Relaxed structures: InAl5P2Sb4

In InAl5P2Sb4, one In atom in 4 was replaced by Zn or Cd. All runs used one cell of 48 atoms, in which the atoms and the lattice relaxed.

InAl5P2Sb4 (P1), relaxed in r2SCAN (our DFT code):
48
Lattice="7.2971 2.119 8.2551 -9.2697 6.3552 0.0241 -1.9723 -8.4726 8.2776" pbc="T T T"
Al -3.292 2.119 1.573
Sb 0.894 0.002 2.411
Al -6.872 4.239 2.74
P -2.323 -2.117 3.808
P -2.323 2.119 3.809
Al -1.084 -4.236 4.229
Al -1.084 0.001 4.23
Al -1.084 4.238 4.23
Sb -6.038 -0.001 5.18
Sb 3.231 2.117 5.157
Sb -6.038 4.235 5.181
In -4.313 -2.12 5.441
In -4.313 2.117 5.441
In -4.313 6.354 5.441
P -0.067 -4.236 6.487
P -0.067 0.001 6.487
P -0.067 4.237 6.488
Al 1.212 -2.117 6.852
Al -8.057 0.001 6.876
Al 1.212 2.119 6.853
Sb -3.323 -6.355 8.013
Sb -3.323 -2.118 8.014
Sb -3.323 2.118 8.014
Sb -3.323 6.355 8.015
Al -1.797 -4.236 8.149
Al -1.797 0 8.149
Al -1.797 4.237 8.149
Sb -6.823 -4.236 9.319
Sb 2.447 -2.117 9.296
Sb -6.823 0.001 9.32
Sb 2.447 2.119 9.296
Al 4.005 0.001 9.827
Al -5.264 -2.117 9.851
Al -5.264 2.12 9.851
Sb -1.079 -4.234 10.689
Sb -1.079 0.003 10.689
Sb -1.079 4.239 10.69
Al 0.425 -6.353 10.994
Al 0.425 -2.116 10.994
Al 0.425 2.121 10.994
P -4.295 -2.117 12.087
P -4.295 2.12 12.087
Al -3.056 0.002 12.508
Sb 1.259 -2.119 13.435
In 2.984 -4.237 13.695
P -2.039 0.001 14.766
Al -0.76 -2.117 15.131
Al -3.769 0.001 16.427

InAl5P2Sb4 (P1), relaxed in PBEsol (our DFT code):
48
Lattice="7.2634 2.1128 8.2274 -9.2287 6.3361 0.0257 -1.9647 -8.4466 8.2509" pbc="T T T"
Al -3.277 2.113 1.574
Sb 0.881 0.002 2.405
Al -6.842 4.226 2.728
P -2.314 -2.111 3.803
P -2.314 2.113 3.804
Al -1.086 -4.222 4.22
Al -1.086 0.001 4.22
Al -1.086 4.225 4.221
Sb 3.219 2.11 5.14
Sb -6.01 -0.002 5.165
Sb -6.01 4.222 5.165
In -4.294 -2.113 5.426
In -4.294 2.11 5.426
In -4.294 6.334 5.427
P -0.06 -4.223 6.46
P -0.06 0.001 6.46
P -0.06 4.225 6.461
Al 1.203 -2.111 6.828
Al 1.203 2.113 6.829
Al -8.026 0.002 6.853
Sb -3.309 -6.336 7.99
Sb -3.31 -2.112 7.99
Sb -3.31 2.112 7.991
Sb -3.31 6.336 7.991
Al -1.784 -4.223 8.118
Al -1.784 0 8.119
Al -1.785 4.224 8.12
Sb -6.791 -4.222 9.283
Sb 2.437 -2.11 9.259
Sb -6.791 0.002 9.284
Sb 2.437 2.113 9.259
Al -5.242 -2.11 9.825
Al 3.986 0.001 9.8
Al -5.242 2.114 9.826
Sb -1.084 -4.22 10.656
Sb -1.084 0.003 10.657
Sb -1.084 4.227 10.657
Al 0.421 -6.332 10.954
Al 0.421 -2.109 10.955
Al 0.421 2.115 10.955
P -4.278 -2.109 12.055
P -4.279 2.114 12.056
Al -3.051 0.003 12.472
Sb 1.254 -2.113 13.392
In 2.97 -4.225 13.652
P -2.025 0.002 14.712
Al -0.762 -2.11 15.08
Al -3.749 0.002 16.371

InAl5P2Sb4 (P1), relaxed in HSE06 (VASP):
48
Lattice="7.2756 2.1155 8.2369 -9.2452 6.3421 0.0273 -1.9763 -8.4642 8.2694" pbc="T T T"
Al -3.283 2.113 1.573
Sb 0.889 0.002 2.407
Al -6.855 4.229 2.737
P -2.323 -2.117 3.807
P -2.322 2.114 3.806
Al -1.087 -4.232 4.226
Al -1.086 -0.001 4.225
Al -1.084 4.229 4.223
Sb 3.223 2.113 5.146
Sb -6.026 -0.006 5.176
Sb -6.024 4.225 5.175
In -4.308 -2.121 5.435
In -4.306 2.109 5.434
In -4.305 6.34 5.432
P -0.071 -4.232 6.478
P -0.069 -0.001 6.477
P -0.068 4.229 6.475
Al 1.203 -2.116 6.841
Al 1.204 2.114 6.84
Al -8.044 -0.005 6.87
Sb -3.323 -6.35 8.005
Sb -3.321 -2.12 8.004
Sb -3.32 2.111 8.002
Sb -3.318 6.341 8.001
Al -1.797 -4.235 8.138
Al -1.795 -0.004 8.136
Al -1.793 4.226 8.135
Sb -6.814 -4.236 9.311
Sb 2.435 -2.117 9.281
Sb -6.812 -0.005 9.309
Sb 2.436 2.114 9.279
Al -5.258 -2.121 9.841
Al 3.991 -0.002 9.811
Al -5.256 2.11 9.84
Sb -1.085 -4.232 10.675
Sb -1.084 -0.001 10.674
Sb -1.082 4.229 10.672
Al 0.416 -6.347 10.978
Al 0.417 -2.117 10.977
Al 0.419 2.114 10.976
P -4.296 -2.12 12.074
P -4.295 2.111 12.073
Al -3.059 -0.004 12.491
Sb 1.248 -2.121 13.414
In 2.966 -4.236 13.673
P -2.042 -0.005 14.743
Al -0.77 -2.12 15.108
Al -3.768 -0.008 16.403

Zn substituting for In in InAl5P2Sb4 (P1), 1 in 4, relaxed in r2SCAN (our DFT code):
48
Lattice="7.2894 2.0967 8.2217 -9.279 6.287 0.0412 -1.9901 -8.3823 8.2613" pbc="T T T"
Al -3.302 2.1 1.574
Sb 0.869 -0.005 2.395
Al -6.856 4.205 2.792
P -2.337 -2.096 3.785
P -2.346 2.106 3.807
Al -1.101 -4.195 4.224
Al -1.099 0.006 4.221
Al -1.12 4.221 4.231
Sb -6.061 0.022 5.187
Sb 3.295 1.908 5.169
Sb -5.979 4.375 5.213
In -4.302 -2.097 5.435
In -4.335 2.169 5.435
Zn -4.198 6.287 5.392
P -0.072 -4.184 6.467
P -0.086 0.001 6.47
P -0.078 4.187 6.471
Al 1.229 -2.083 6.807
Al 1.225 2.091 6.808
Al -8.091 -0.004 6.881
Sb -3.416 6.281 7.86
Sb -3.35 -6.288 8
Sb -3.356 -2.1 8.025
Sb -3.345 2.107 8.01
Al -1.792 -4.193 8.137
Al -1.806 0.001 8.13
Al -1.817 4.234 8.128
Sb -6.863 -4.188 9.314
Sb 2.428 -2.091 9.26
Sb -6.861 -0.003 9.313
Sb 2.43 2.094 9.26
Al 4.022 0 9.749
Al -5.293 2.095 9.836
Al -5.296 -2.097 9.877
Sb -1.106 -4.201 10.692
Sb -1.117 0.003 10.681
Sb -1.105 4.21 10.679
Al 0.428 -6.302 11.005
Al 0.419 -2.095 10.957
Al 0.418 2.102 10.956
P -4.394 -2.095 12.12
P -4.337 2.089 12.069
Al -3.114 -0.028 12.49
Sb 1.226 -2.114 13.408
In 2.946 -4.264 13.648
P -2.082 -0.002 14.734
Al -0.804 -2.096 15.102
Al -3.83 -0.04 16.378

Zn substituting for In in InAl5P2Sb4 (P1), 1 in 4, relaxed in PBEsol (our DFT code):
48
Lattice="7.2588 2.0891 8.1939 -9.2425 6.2622 0.0436 -1.9842 -8.3487 8.2348" pbc="T T T"
Al -3.287 2.093 1.574
Sb 0.856 -0.003 2.387
Al -6.829 4.188 2.787
P -2.33 -2.087 3.78
P -2.342 2.099 3.804
Al -1.105 -4.18 4.216
Al -1.101 0.007 4.213
Al -1.122 4.204 4.222
Sb -6.037 0.022 5.172
Sb 3.289 1.882 5.156
Sb -5.949 4.375 5.201
In -4.287 -2.089 5.42
In -4.325 2.165 5.419
Zn -4.17 6.262 5.375
P -0.065 -4.166 6.44
P -0.081 0.001 6.445
P -0.072 4.169 6.445
Al 1.224 -2.074 6.781
Al 1.219 2.083 6.783
Al -8.063 -0.004 6.86
Sb -3.409 6.255 7.831
Sb -3.34 -6.263 7.973
Sb -3.346 -2.093 8.003
Sb -3.335 2.103 7.986
Al -1.778 -4.177 8.108
Al -1.797 0.002 8.099
Al -1.803 4.22 8.101
Sb 2.419 -2.081 9.223
Sb 2.423 2.085 9.222
Sb -6.839 -4.171 9.28
Sb -6.835 -0.002 9.281
Al 4.009 0.001 9.722
Al -5.278 -2.088 9.85
Al -5.273 2.088 9.811
Sb -1.127 0.006 10.648
Sb -1.113 4.194 10.65
Sb -1.112 -4.185 10.661
Al 0.414 -2.083 10.915
Al 0.416 2.094 10.916
Al 0.426 -6.276 10.972
P -4.328 2.081 12.041
P -4.38 -2.086 12.088
Al -3.111 -0.025 12.455
Sb 1.217 -2.104 13.364
In 2.922 -4.251 13.603
P -2.073 0 14.683
Al -0.808 -2.087 15.053
Al -3.814 -0.041 16.323

Zn substituting for In in InAl5P2Sb4 (P1), 1 in 4, relaxed in HSE06 (VASP):
48
Lattice="7.272 2.0938 8.204 -9.2609 6.2706 0.0466 -1.9968 -8.3688 8.2532" pbc="T T T"
Al -3.295 2.094 1.574
Sb 0.865 -0.002 2.391
Al -6.846 4.192 2.79
P -2.34 -2.094 3.787
P -2.346 2.101 3.805
Al -1.106 -4.19 4.221
Al -1.102 0.004 4.217
Al -1.116 4.21 4.222
Sb -6.055 0.021 5.185
Sb 3.276 1.908 5.159
Sb -5.983 4.363 5.21
In -4.302 -2.097 5.429
In -4.33 2.165 5.429
Zn -4.184 6.272 5.387
P -0.079 -4.179 6.459
P -0.092 0 6.462
P -0.082 4.178 6.461
Al 1.214 -2.081 6.8
Al 1.212 2.087 6.8
Al -8.084 -0.009 6.878
Sb -3.412 6.265 7.862
Sb -3.355 -6.281 7.991
Sb -3.358 -2.1 8.013
Sb -3.346 2.101 8
Al -1.796 -4.19 8.126
Al -1.809 -0.002 8.119
Al -1.815 4.221 8.118
Sb 2.416 -2.088 9.246
Sb 2.421 2.088 9.245
Sb -6.861 -4.184 9.308
Sb -6.855 -0.01 9.305
Al 4.008 -0.001 9.738
Al -5.29 2.085 9.826
Al -5.291 -2.099 9.863
Sb -1.113 -4.196 10.676
Sb -1.122 0.002 10.665
Sb -1.112 4.198 10.665
Al 0.409 -2.094 10.94
Al 0.412 2.096 10.939
Al 0.418 -6.292 10.988
P -4.383 -2.095 12.096
P -4.34 2.079 12.057
Al -3.114 -0.031 12.472
Sb 1.211 -2.114 13.389
In 2.93 -4.259 13.626
P -2.089 -0.006 14.714
Al -0.817 -2.097 15.083
Al -3.832 -0.046 16.358

Cd substituting for In in InAl5P2Sb4 (P1), 1 in 4, relaxed in r2SCAN (our DFT code):
48
Lattice="7.3153 2.0996 8.2425 -9.3173 6.2972 0.0457 -2.002 -8.3957 8.2869" pbc="T T T"
Al -3.318 2.105 1.58
Sb 0.878 0.008 2.415
Al -6.908 4.202 2.777
P -2.35 -2.1 3.815
P -2.357 2.113 3.819
Al -1.108 -4.206 4.238
Al -1.107 0.008 4.239
Al -1.091 4.216 4.223
Sb -6.086 0.016 5.214
Sb 3.218 2.011 5.179
Sb -6.1 4.284 5.22
In -4.328 -2.104 5.448
Cd -4.214 6.295 5.396
In -4.35 2.163 5.454
P -0.093 -4.207 6.493
P -0.1 0.005 6.496
P -0.103 4.208 6.497
Al 1.191 -2.101 6.849
Al -8.126 -0.007 6.908
Al 1.187 2.113 6.85
Sb -3.374 -6.304 8.029
Sb -3.363 -2.103 8.025
Sb -3.37 2.109 8.035
Sb -3.402 6.298 8.008
Al -1.819 -4.208 8.154
Al -1.823 0.006 8.157
Al -1.834 4.229 8.165
Sb 2.431 -2.094 9.292
Sb -6.881 -0.01 9.343
Sb 2.437 2.101 9.289
Sb -6.894 -4.191 9.35
Al 4.019 0.002 9.812
Al -5.295 -2.103 9.87
Al -5.321 2.099 9.866
Sb -1.102 -4.21 10.697
Sb -1.097 0.015 10.701
Sb -1.118 4.195 10.712
Al 0.431 -6.305 11.015
Al 0.417 -2.101 10.992
Al 0.434 2.111 10.998
P -4.29 -2.097 12.056
P -4.36 2.088 12.104
Al -3.092 -0.014 12.508
Sb 1.221 -2.118 13.449
In 2.963 -4.26 13.69
P -2.098 -0.002 14.781
Al -0.813 -2.098 15.152
Al -3.839 -0.024 16.445

Cd substituting for In in InAl5P2Sb4 (P1), 1 in 4, relaxed in PBEsol (our DFT code):
48
Lattice="7.2831 2.0918 8.2145 -9.2789 6.2727 0.048 -1.9959 -8.3629 8.2608" pbc="T T T"
Al -3.302 2.098 1.581
Sb 0.864 0.01 2.407
Al -6.882 4.186 2.77
P -2.342 -2.091 3.809
P -2.353 2.105 3.816
Al -1.111 -4.191 4.23
Al -1.109 0.01 4.23
Al -1.091 4.196 4.215
Sb -6.06 0.015 5.2
Sb 3.212 1.983 5.165
Sb -6.068 4.288 5.208
In -4.311 -2.097 5.433
In -4.341 2.16 5.438
Cd -4.181 6.271 5.378
P -0.086 -4.19 6.466
P -0.095 0.004 6.471
P -0.097 4.19 6.472
Al 1.185 -2.092 6.824
Al 1.181 2.103 6.826
Al -8.096 -0.008 6.888
Sb -3.365 -6.28 8.002
Sb -3.352 -2.097 8.002
Sb -3.361 2.104 8.01
Sb -3.396 6.272 7.978
Al -1.806 -4.194 8.124
Al -1.814 0.007 8.127
Al -1.822 4.214 8.137
Sb -6.87 -4.175 9.318
Sb 2.42 -2.085 9.256
Sb -6.851 -0.01 9.309
Sb 2.43 2.094 9.251
Al -5.277 -2.097 9.842
Al 4.001 0.001 9.786
Al -5.3 2.092 9.841
Sb -1.108 -4.196 10.666
Sb -1.105 0.019 10.668
Sb -1.126 4.178 10.682
Al 0.431 -6.28 10.979
Al 0.41 -2.091 10.951
Al 0.433 2.105 10.958
P -4.275 -2.088 12.024
P -4.35 2.081 12.075
Al -3.087 -0.009 12.473
Sb 1.212 -2.108 13.405
In 2.939 -4.247 13.646
P -2.089 -0.002 14.729
Al -0.816 -2.09 15.103
Al -3.824 -0.026 16.389

Cd substituting for In in InAl5P2Sb4 (P1), 1 in 4, relaxed in HSE06 (VASP):
48
Lattice="7.2945 2.0963 8.223 -9.2946 6.2804 0.0505 -2.007 -8.3814 8.2766" pbc="T T T"
Al -3.309 2.098 1.58
Sb 0.874 0.009 2.41
Al -6.894 4.19 2.773
P -2.351 -2.097 3.813
P -2.356 2.107 3.816
Al -1.111 -4.2 4.234
Al -1.109 0.007 4.233
Al -1.088 4.205 4.215
Sb -6.077 0.013 5.21
Sb 3.203 2.007 5.168
Sb -6.095 4.273 5.214
In -4.324 -2.104 5.44
In -4.343 2.157 5.446
Cd -4.203 6.278 5.392
P -0.099 -4.2 6.483
P -0.104 0.003 6.486
P -0.105 4.198 6.485
Al 1.179 -2.098 6.839
Al 1.177 2.107 6.839
Al -8.114 -0.012 6.903
Sb -3.376 -6.295 8.019
Sb -3.363 -2.102 8.011
Sb -3.369 2.102 8.022
Sb -3.396 6.282 8
Al -1.821 -4.203 8.141
Al -1.824 0.002 8.144
Al -1.832 4.216 8.152
Sb -6.887 -4.188 9.34
Sb 2.419 -2.091 9.275
Sb -6.87 -0.016 9.332
Sb 2.427 2.096 9.271
Al 4.004 0.001 9.796
Al -5.288 -2.105 9.856
Al -5.314 2.089 9.853
Sb -1.109 -4.205 10.68
Sb -1.102 0.014 10.683
Sb -1.123 4.183 10.694
Al 0.422 -6.294 10.995
Al 0.408 -2.1 10.972
Al 0.428 2.105 10.977
P -4.287 -2.097 12.037
P -4.36 2.078 12.088
Al -3.092 -0.018 12.488
Sb 1.207 -2.117 13.426
In 2.946 -4.255 13.666
P -2.103 -0.006 14.757
Al -0.824 -2.099 15.128
Al -3.838 -0.03 16.42
